Computed properties of TaGaO2 (R-3m)

TaGaO2 was derived from VGaO2 (R-3m) by replacing V by Ta.

VASP relaxed the cell in r2SCAN, with PBE PAW potentials (O, Ga_d, Ta_pv), a 520 eV cutoff, Gaussian smearing of 0.1 eV. That geometry also served for RPA@r2SCAN (VASP). A copy was also relaxed with the machine-learned potential MACE-MPA-0 and SG4 (VASP).

Computing times, on virtual CPUs of a shared Intel Xeon server
Method | k-points | One run
r2SCAN (VASP) | 16×16×16 | 3 min on 2 CPUs
SG4 (VASP) | 16×16×16 | 2.3 min on 1 CPU
r2SCAN+rVV10 (VASP) | 16×16×16 | 4.7 min on 2 CPUs
HSE06 (VASP) | 9×9×9 | 63 min on 16 CPUs
RPA@r2SCAN (VASP) | n/a | 27 min on 8 CPUs
MACE-MPA-0 | n/a | under 1 s on 1 CPU
One run is the wall time to compute the 4-atom cell from scratch, at fixed geometry with those k-points, plus any analysis of its bands, orbitals and charges, which differs between methods. The RPA's time for a cell covers about twenty starts of its program, on the primitive cell and several k-meshes, which count as one run.

A machine-learned potential finds that this structure, once disturbed, distorts and gains at least 40 meV per atom. The RPA's numerical error is about 5 meV per atom in a crystal with a clear gap and 15 in one without, or at times three times that, so it doesn't resolve smaller differences. The Fermi velocity is from interpolated bands, which at times puts it 10 to 20% too low. SG4 is a GGA for solids, built on the semiclassical atom's expansion to fourth order. The density of states is a broadened average over interpolated bands, and can be 20% or more from the value at the Fermi level itself.

The crystal is trigonal (R-3m). Its primitive cell in POSCAR format:
TaGaO2
1.0
-1.453 2.5167 0
1.453 2.5167 0
-1.453 -0.8389 -7.0733
O Ta Ga
2 1 1
Direct
0.106 0.7879 0.6819
0.894 0.2121 0.3181
0.5 0 0.5
0 0 0

Formation energy (eV/atom): r2SCAN gives −1.791, RPA@r2SCAN gives −1.743
Volume per atom (Å³): r2SCAN gives 12.93, MACE-MPA-0 gives 14.03, SG4 gives 12.65
Bulk modulus (GPa): MACE-MPA-0 gives 77
Density of states at E_F (states/eV per atom): r2SCAN gives 0.33, SG4 gives 0.31
Mean Fermi velocity (10⁵ m/s): r2SCAN gives 6.9, SG4 gives 7.0

It has no band gap in r2SCAN, and the states at the Fermi level are mainly Ta d and O p.

At 0 K, MACE-MPA-0 finds it unstable, with imaginary vibration in a supercell of 64 atoms (down to 158i cm⁻¹).